Magnetic moments of CrV3O6F2 (Amm2)

The starting structure is that of V2O3F (Amm2), with the V on one of its sites replaced by Cr.

VASP relaxed the atoms and the lattice in PBE+U, with PBE PAW potentials (O, F, V_pv, Cr_pv), a 520 eV cutoff, Gaussian smearing of 0.05 eV, U = 3.25 eV on V d, U = 3.7 eV on Cr d and 2×5×5 k-points along the computed cell's own vectors. r2SCAN was run once at that geometry, with no U, from the same starting spins. Its potential for Cr has the 3p shell in the core. The spins are collinear and spin–orbit coupling is left out, so no moment has an orbital part. An atom's moment is the part within a sphere round it, so the atoms' moments needn't add up to the cell's. In a test, such moments on V to Ni lay typically 0.2 to 0.4 μB from measured ordered moments. In a test, a search of spin orders like the one below ended with antiparallel spins for three in four known antiferromagnets, and with parallel ones for seven in eight ferromagnets.

Computing times, on virtual CPUs of a shared server
Method | k-points | Work | Runs | Total CPU time
PBE+U (VASP) | 2×5×5 | 1 cell of 24 atoms, relaxed | 5 | 5.6 h
r2SCAN (VASP) | 2×5×5 | 1 cell of 24 atoms, fixed geometry | 1 | 2.3 h
A total includes any relaxation, mostly from another method's geometry, and further runs for band edges, spin states, other properties or references, whose cells and meshes can differ.

The PBE+U formation energy is against the pure elements, each relaxed by the same method but with no U on V or Cr. It includes the fitted corrections of Wang et al. (2021) that the Materials Project uses: −0.687 eV for each O, −0.462 eV for each F, −1.700 eV for each V and −1.999 eV for each Cr. In a test on known compounds, such values lay typically 0.05 eV per atom from measured enthalpies, and over 0.18 in one case of ten. It doesn't show whether the crystal is stable against other compounds.

Net spin moment of the 24-atom cell: PBE+U gives 14.00 μB, r2SCAN gives 14.00 μB
Formation energy: PBE+U gives −2.618 eV/atom
Volume: PBE+U gives 11.04 Å³ per atom

In PBE+U the state given has parallel spins, and a gap at the computed k-points. Its spins started with sizes of 3 μB on V and 4 μB on Cr. The crystal was first relaxed from a start with parallel spins, and two other patterns of signs were then tried at that geometry. The first state is the one given. The nearest other had antiparallel spins that cancel, and lay 22 meV per atom of Cr or V above it. An order that wasn't tried may lie lower. The relaxation kept the symmetry of the atoms and their starting spins. Any distortions of under 0.02 Å were then averaged out.

The crystal is orthorhombic, Amm2 (No. 38), with a = 12.009 Å, b = 6.412 Å, c = 6.880 Å. These and the sites are of the conventional cell, and the computed one has 24 atoms.

Element | Site | Position | Spin moment in PBE+U (μB) | Spin moment in r2SCAN (μB)
O | 4c | 0.2475, 0, 0.8031 | −0.08 | −0.09
O | 2a | 0, 0, 0.8049 | −0.09 | −0.08
O | 8f | 0.3744, 0.1915, 0.4953 | −0.05 | −0.08
O | 8f | 0.1245, 0.1914, 0.4999 | −0.06 | −0.06
O | 2b | 1/2, 0, 0.1897 | −0.08 | −0.09
F | 2b | 1/2, 0, 0.7944 | 0.01 | 0.01
F | 4c | 0.2469, 0, 0.1930 | 0.00 | 0.01
F | 2a | 0, 0, 0.1909 | 0.00 | 0.01
V | 4c | 0.3740, 0, 0.9945 | 1.89 | 1.80
V | 2b | 1/2, 0, 0.4484 | 1.16 | 1.27
V | 2a | 0, 0, 0.5410 | 1.16 | 1.20
V | 4c | 0.2488, 0, 0.5417 | 1.16 | 1.22
Cr | 4c | 0.1240, 0, 0.9928 | 2.94 | 2.88